Crystal record: Au4Al2Sn3BiSb2 (I-42m)

Au4Al2Sn3BiSb2 was modelled from Au2InSn2Sb (P-4m2; itself made from AuIn2 by substitution) by replacing 25% of the Sn by Bi in an ordered pattern, then replacing In by Al.

Structure relaxed by r2SCAN in a DFT program. Relaxed separately: PBEsol and the machine-learned potential MACE-MPA-0.

Computing times, on virtual CPUs of a shared AMD EPYC server
Method | k-points | One run
r2SCAN | 6×6×6 | 2.3 min on 1 CPU
PBEsol | 6×6×6 | 76 s on 1 CPU
r2SCAN+SOC | 6×6×6 | 1.8 min on 4 CPUs
HSE06 | 6×6×6 | 76 s on 12 CPUs
MACE-MPA-0 | n/a | under 1 s on 1 CPU
One run is the wall time to compute the 12-atom cell from scratch, at fixed geometry with those k-points, plus any analysis of its bands, orbitals and charges, which differs between methods.

The density of states is a broadened average over interpolated bands, and can be 20% or more from the value at the Fermi level itself.

Tetragonal, I-42m (No. 121), with a = 6.613 Å, c = 13.430 Å
Al 4d (0, 1/2, 1/4)
Bi 2a (0, 0, 0)
Sn 2b (0, 0, 1/2), 4e (0, 0, 0.2482)
Sb 4c (0, 1/2, 0)
Au 8i (0.254, 0.254, 0.1457)

Property | Method and value
Formation energy (eV/atom) | r2SCAN gives −0.025, PBEsol gives −0.100, MACE-MPA-0 gives −0.110
Volume per atom (Å³) | r2SCAN gives 24.47, PBEsol gives 23.96, MACE-MPA-0 gives 24.90
Bulk modulus (GPa) | PBEsol gives 81, MACE-MPA-0 gives 68
Density of states within 0.4 eV of E_F (states/eV per atom) | r2SCAN gives 0.37, PBEsol gives 0.40
Highest phonon at Γ (cm⁻¹) | r2SCAN gives 208, PBEsol gives 209, MACE-MPA-0 gives 186

It has no band gap in r2SCAN. It has none in HSE06 either.

At 0 K, r2SCAN finds no imaginary vibration at the zone centre.